Relaxed structures: PtAs2

Films of PtAs2 with (001) faces were cut to different thicknesses. Each has the bulk's composition, and bare surfaces. The in-plane lattice was held at the bulk's, and all atoms relaxed.

The (001) surface of PtAs2 (C2/m), 5.5 Å film, relaxed in PBEsol (GPAW):
6
Lattice="5.7458 -0.0017 0 -1.1353 3.4305 0 0 0 16.9058" pbc="T T F"
As 4.666 1.544 6.772
As 1.68 0.556 7.273
Pt 2.672 2.787 7.649
Pt 4.574 1.514 9.257
As 0.956 0.316 9.633
As 2.58 2.757 10.133

The (001) surface of PtAs2 (C2/m), 11.0 Å film, relaxed in PBEsol (GPAW):
12
Lattice="5.7458 -0.0017 0 -1.1353 3.4305 0 0 0 22.4246" pbc="T T F"
As 2.617 0.866 6.41
As -0.109 1.867 7.349
Pt 3.28 2.989 7.438
As 1.612 2.437 9.234
Pt 4.006 1.326 9.572
As 0.281 0.093 10.408
As 3.672 1.215 12.017
Pt 4.557 3.411 12.853
As 1.206 2.302 13.19
Pt -0.462 1.75 14.986
As 2.927 2.872 15.076
As 1.336 0.442 16.015

The (001) surface of PtAs2 (C2/m), 16.6 Å film, relaxed in PBEsol (GPAW):
18
Lattice="5.7458 -0.0017 0 -1.1353 3.4305 0 0 0 27.9434" pbc="T T F"
As 2.67 0.884 6.397
As -0.062 1.882 7.336
Pt 3.33 3.005 7.428
As 1.654 2.45 9.234
Pt 4.043 1.338 9.557
As 0.313 0.103 10.401
As 3.656 1.21 11.99
Pt 4.575 3.417 12.867
As 1.172 2.291 13.03
As 2.964 2.884 14.913
Pt -0.439 1.758 15.077
As 1.615 0.534 15.954
As 4.958 1.641 17.543
Pt 1.228 0.406 18.386
As 2.482 2.724 18.709
Pt 0.806 2.17 20.515
As 4.198 3.292 20.607
As 2.601 0.861 21.546

The (001) surface of PtAs2 (C2/m), 22.1 Å film, relaxed in PBEsol (GPAW):
24
Lattice="5.7458 -0.0017 0 -1.1353 3.4305 0 0 0 33.4622" pbc="T T F"
As 2.67 0.884 6.347
As -0.082 1.876 7.351
Pt 3.304 2.997 7.407
As 1.662 2.453 9.233
Pt 4.056 1.342 9.538
As 0.325 0.108 10.391
As 3.66 1.211 11.974
Pt 4.576 3.417 12.859
As 1.176 2.292 13.019
As 2.949 2.879 14.905
Pt -0.451 1.754 15.069
As 1.616 0.535 15.929
As 4.973 1.646 17.534
Pt 1.294 0.428 18.394
As 2.504 2.732 18.557
As 4.278 3.319 20.443
Pt 0.878 2.194 20.603
As 2.928 0.969 21.488
As 0.518 2.074 23.072
Pt 2.533 0.838 23.924
As 3.791 3.158 24.229
As 0.925 0.306 26.111
Pt 2.149 2.614 26.055
As 3.918 1.297 27.115
